Relaxed structures: MnSnO3

In MnSnO3, every Mn atom was replaced by Co or Ni. Each began in the structure of MnSnO3, and the atoms and the lattice relaxed within its symmetry.

CoSnO3 (R-3), spin-polarized, relaxed in r2SCAN (VASP):
{"group": "R-3", "cell": {"a": 5.304, "c": 14.006}, "sites": [["Co", "6c", 0, 0, 0.36], ["O", "18f", 0.0055, 0.7019, 0.7512], ["Sn", "6c", 0, 0, 0.1476]]}

CoSnO3 (R-3), held on the lattice of MnSnO3, spin-polarized, relaxed in r2SCAN (VASP):
{"group": "R-3", "cell": {"a": 5.369, "c": 14.499}, "sites": [["Co", "6c", 0, 0, 0.3608], ["O", "18f", 0.0074, 0.3057, 0.7527], ["Sn", "6c", 0, 0, 0.1498]]}

CoSnO3 (R-3), held on the lattice of MnSnO3, spin-polarized, relaxed in PBE (VASP):
{"group": "R-3", "cell": {"a": 5.419, "c": 14.653}, "sites": [["Co", "6c", 0, 0, 0.361], ["O", "18f", 0.0043, 0.3048, 0.7521], ["Sn", "6c", 0, 0, 0.1495]]}
